Relaxed structures: Mg2Si

A uniaxial stress strained Mg2Si along [111]. Positive strain is tensile. The atoms and the rest of the lattice relaxed, so that the only stress is the imposed one.

Mg2Si (Fm-3m), relaxed in optB88-vdW (VASP):
{"group": "Fm-3m", "cell": {"a": 6.34}, "sites": [["Mg", "8c", 0.25, 0.25, 0.25], ["Si", "4a", 0, 0, 0]]}

Mg2Si (Fm-3m), +0.8% uniaxial strain along [111], relaxed in r2SCAN (VASP):
{"group": "R-3m", "cell": {"a": 4.469, "c": 11.048}, "sites": [["Mg", "6c", 0, 0, 0.2498], ["Si", "3a", 0, 0, 0]]}

Mg2Si (Fm-3m), +0.8% uniaxial strain along [111], relaxed in optB88-vdW (VASP):
{"group": "R-3m", "cell": {"a": 4.477, "c": 11.07}, "sites": [["Mg", "6c", 0, 0, 0.2498], ["Si", "3a", 0, 0, 0]]}

Mg2Si (Fm-3m), +0.8% uniaxial strain along [111], relaxed in PBEsol+D3(BJ) (SIESTA):
{"group": "R-3m", "cell": {"a": 4.438, "c": 10.972}, "sites": [["Mg", "6c", 0, 0, 0.2497], ["Si", "3a", 0, 0, 0]]}

Mg2Si (Fm-3m), +1.6% uniaxial strain along [111], relaxed in r2SCAN (VASP):
{"group": "R-3m", "cell": {"a": 4.463, "c": 11.136}, "sites": [["Mg", "6c", 0, 0, 0.2497], ["Si", "3a", 0, 0, 0]]}

Mg2Si (Fm-3m), +1.6% uniaxial strain along [111], relaxed in optB88-vdW (VASP):
{"group": "R-3m", "cell": {"a": 4.472, "c": 11.158}, "sites": [["Mg", "6c", 0, 0, 0.2496], ["Si", "3a", 0, 0, 0]]}

Mg2Si (Fm-3m), +1.6% uniaxial strain along [111], relaxed in PBEsol+D3(BJ) (SIESTA):
{"group": "R-3m", "cell": {"a": 4.432, "c": 11.059}, "sites": [["Mg", "6c", 0, 0, 0.2494], ["Si", "3a", 0, 0, 0]]}

Mg2Si (Fm-3m), +2.4% uniaxial strain along [111], relaxed in optB88-vdW (VASP):
{"group": "R-3m", "cell": {"a": 4.466, "c": 11.246}, "sites": [["Mg", "6c", 0, 0, 0.2495], ["Si", "3a", 0, 0, 0]]}

Mg2Si (Fm-3m), +2.4% uniaxial strain along [111], relaxed in PBEsol+D3(BJ) (SIESTA):
{"group": "R-3m", "cell": {"a": 4.426, "c": 11.146}, "sites": [["Mg", "6c", 0, 0, 0.2492], ["Si", "3a", 0, 0, 0]]}

Mg2Si (Fm-3m), +2.4% uniaxial strain along [111], other dimensions held, relaxed in optB88-vdW (VASP):
{"group": "R-3m", "cell": {"a": 4.483, "c": 11.246}, "sites": [["Mg", "6c", 0, 0, 0.2496], ["Si", "3a", 0, 0, 0]]}

Mg2Si (Fm-3m), +2.4% uniaxial strain along [111], other dimensions held, relaxed in PBEsol+D3(BJ) (SIESTA):
{"group": "R-3m", "cell": {"a": 4.444, "c": 11.146}, "sites": [["Mg", "6c", 0, 0, 0.2493], ["Si", "3a", 0, 0, 0]]}
